Computed properties of TaNb2Mo2Rh (I4mm)

TaNb2Mo2Rh was built from Ta3Mo2Rh (P4/mmm) by replacing 66.7% of the Ta by Nb in an ordered pattern.

Structure relaxed by r2SCAN in a DFT program. Relaxed separately: the hybrid HSE06 and PBEsol.

Computing times, on virtual CPUs of a shared AMD EPYC server
Method | k-points | One run
r2SCAN | 7×7×7 | 2 min on 1 CPU
PBEsol | 7×7×7 | 70 s on 1 CPU
r2SCAN+SOC | 7×7×7 | 2.2 min on 2 CPUs
HSE06 | 7×7×7 | 64 s on 16 CPUs
One run is the wall time to compute the 12-atom cell from scratch, at fixed geometry with those k-points, plus any analysis of its bands, orbitals and charges, which differs between methods.

HSE06 tends to make a metal's bands too wide and its moments too large, so a GGA is often nearer to measurement. The density of states is a broadened average over interpolated bands, and can be 20% or more from the value at the Fermi level itself.

The crystal is tetragonal (I4mm). Its primitive cell in extended XYZ format, in Å:
12
Lattice="-3.2193 3.2193 0 -3.2193 -3.2193 0 3.2193 0 9.5287" pbc="T T T"
Mo -1.61 -1.61 1.631
Mo -1.61 1.61 1.631
Mo -1.61 -1.61 7.896
Mo -1.61 1.61 7.896
Rh -1.61 -1.61 4.757
Rh -1.61 1.61 4.757
Nb 0 0 0.007
Nb -3.219 0 3.134
Nb 0 0 6.393
Nb -3.219 0 6.377
Ta 0 0 9.528
Ta 0 0 3.167

Formation energy (eV/atom): r2SCAN gives −0.257, HSE06 gives −0.320, PBEsol gives −0.229
Volume per atom (Å³): r2SCAN gives 16.46, HSE06 gives 16.29, PBEsol gives 16.12
Bulk modulus (GPa): HSE06 gives 239, PBEsol gives 238
Density of states within 0.4 eV of E_F (states/eV per atom): r2SCAN gives 0.65, HSE06 gives 0.47, PBEsol gives 0.70
Shear modulus (GPa): HSE06 gives 70, PBEsol gives 75
Debye temperature from elasticity (K): HSE06 gives 329, PBEsol gives 342

It has no band gap in r2SCAN. It has none in HSE06 either.

At 0 K, r2SCAN finds no imaginary vibration at the zone centre.